Relaxed structures: V3P

In V3P, one P atom in 8 was replaced by Cl, As or Se. All runs used one cell of 32 atoms, in which the atoms and the lattice relaxed.

V3P (Pm-3n), relaxed in r2SCAN+SOC:
{"group": "Pm-3n", "cell": {"a": 4.6}, "sites": [["P", "2a", 0, 0, 0], ["V", "6d", 0, 0.25, 0.5]]}

V3P (Pm-3n), relaxed in HISS:
{"group": "Pm-3n", "cell": {"a": 4.559}, "sites": [["P", "2a", 0, 0, 0], ["V", "6d", 0, 0.25, 0.5]]}

V3P (Pm-3n), relaxed in HSE06:
{"group": "Pm-3n", "cell": {"a": 4.577}, "sites": [["P", "2a", 0, 0, 0], ["V", "6d", 0, 0.25, 0.5]]}

Cl substituting for P in V3P (Pm-3n), 1 in 8, relaxed in r2SCAN:
{"group": "Im-3", "cell": {"a": 9.203}, "sites": [["Cl", "2a", 0, 0, 0], ["P", "6b", 0, 0, 0.5], ["P", "8c", 0.25, 0.25, 0.25], ["V", "24g", 0, 0.2503, 0.3749], ["V", "24g", 0, 0.2529, 0.126]]}

Cl substituting for P in V3P (Pm-3n), 1 in 8, relaxed in PBEsol:
{"group": "Im-3", "cell": {"a": 9.14}, "sites": [["Cl", "2a", 0, 0, 0], ["P", "6b", 0, 0, 0.5], ["P", "8c", 0.25, 0.25, 0.25], ["V", "24g", 0, 0.2505, 0.3751], ["V", "24g", 0, 0.2521, 0.1257]]}

Cl substituting for P in V3P (Pm-3n), 1 in 8, relaxed in r2SCAN+SOC:
{"group": "Im-3", "cell": {"a": 9.203}, "sites": [["Cl", "2a", 0, 0, 0], ["P", "6b", 0, 0, 0.5], ["P", "8c", 0.25, 0.25, 0.25], ["V", "24g", 0, 0.2505, 0.3749], ["V", "24g", 0, 0.2529, 0.1259]]}

Cl substituting for P in V3P (Pm-3n), 1 in 8, relaxed in HISS:
{"group": "Im-3", "cell": {"a": 9.115}, "sites": [["Cl", "2a", 0, 0, 0], ["P", "6b", 0, 0, 0.5], ["P", "8c", 0.25, 0.25, 0.25], ["V", "24g", 0, 0.2503, 0.3745], ["V", "24g", 0, 0.2526, 0.1264]]}

Cl substituting for P in V3P (Pm-3n), 1 in 8, relaxed in HSE06:
{"group": "Im-3", "cell": {"a": 9.151}, "sites": [["Cl", "2a", 0, 0, 0], ["P", "6b", 0, 0, 0.5], ["P", "8c", 0.25, 0.25, 0.25], ["V", "24g", 0, 0.2504, 0.3748], ["V", "24g", 0, 0.2525, 0.126]]}

As substituting for P in V3P (Pm-3n), 1 in 8, relaxed in r2SCAN:
{"group": "Im-3", "cell": {"a": 9.226}, "sites": [["As", "2a", 0, 0, 0], ["P", "6b", 0, 0, 0.5], ["P", "8c", 0.25, 0.25, 0.25], ["V", "24g", 0, 0.25, 0.3748], ["V", "24g", 0, 0.2533, 0.126]]}

As substituting for P in V3P (Pm-3n), 1 in 8, relaxed in PBEsol:
{"group": "Im-3", "cell": {"a": 9.165}, "sites": [["As", "2a", 0, 0, 0], ["P", "6b", 0, 0, 0.5], ["P", "8c", 0.25, 0.25, 0.25], ["V", "24g", 0, 0.25, 0.3749], ["V", "24g", 0, 0.2533, 0.1259]]}

As substituting for P in V3P (Pm-3n), 1 in 8, relaxed in r2SCAN+SOC:
{"group": "Im-3", "cell": {"a": 9.226}, "sites": [["As", "2a", 0, 0, 0], ["P", "6b", 0, 0, 0.5], ["P", "8c", 0.25, 0.25, 0.25], ["V", "24g", 0, 0.25, 0.3748], ["V", "24g", 0, 0.2533, 0.126]]}

As substituting for P in V3P (Pm-3n), 1 in 8, relaxed in HISS:
{"group": "Im-3", "cell": {"a": 9.144}, "sites": [["As", "2a", 0, 0, 0], ["P", "6b", 0, 0, 0.5], ["P", "8c", 0.25, 0.25, 0.25], ["V", "24g", 0, 0.2501, 0.3741], ["V", "24g", 0, 0.2531, 0.1269]]}

As substituting for P in V3P (Pm-3n), 1 in 8, relaxed in HSE06:
{"group": "Im-3", "cell": {"a": 9.18}, "sites": [["As", "2a", 0, 0, 0], ["P", "6b", 0, 0, 0.5], ["P", "8c", 0.25, 0.25, 0.25], ["V", "24g", 0, 0.2501, 0.3742], ["V", "24g", 0, 0.2531, 0.1267]]}

Se substituting for P in V3P (Pm-3n), 1 in 8, relaxed in r2SCAN:
{"group": "Im-3", "cell": {"a": 9.222}, "sites": [["P", "6b", 0, 0, 0.5], ["P", "8c", 0.25, 0.25, 0.25], ["Se", "2a", 0, 0, 0], ["V", "24g", 0, 0.2502, 0.3751], ["V", "24g", 0, 0.2534, 0.1261]]}

Se substituting for P in V3P (Pm-3n), 1 in 8, relaxed in PBEsol:
{"group": "Im-3", "cell": {"a": 9.161}, "sites": [["P", "6b", 0, 0, 0.5], ["P", "8c", 0.25, 0.25, 0.25], ["Se", "2a", 0, 0, 0], ["V", "24g", 0, 0.2502, 0.3751], ["V", "24g", 0, 0.2532, 0.1261]]}

Se substituting for P in V3P (Pm-3n), 1 in 8, relaxed in r2SCAN+SOC:
{"group": "Im-3", "cell": {"a": 9.222}, "sites": [["P", "6b", 0, 0, 0.5], ["P", "8c", 0.25, 0.25, 0.25], ["Se", "2a", 0, 0, 0], ["V", "24g", 0, 0.2502, 0.3751], ["V", "24g", 0, 0.2534, 0.1261]]}

Se substituting for P in V3P (Pm-3n), 1 in 8, relaxed in HISS:
{"group": "Im-3", "cell": {"a": 9.136}, "sites": [["P", "6b", 0, 0, 0.5], ["P", "8c", 0.25, 0.25, 0.25], ["Se", "2a", 0, 0, 0], ["V", "24g", 0, 0.2502, 0.3745], ["V", "24g", 0, 0.2531, 0.1267]]}

Se substituting for P in V3P (Pm-3n), 1 in 8, relaxed in HSE06:
{"group": "Im-3", "cell": {"a": 9.172}, "sites": [["P", "6b", 0, 0, 0.5], ["P", "8c", 0.25, 0.25, 0.25], ["Se", "2a", 0, 0, 0], ["V", "24g", 0, 0.2502, 0.375], ["V", "24g", 0, 0.2531, 0.1261]]}
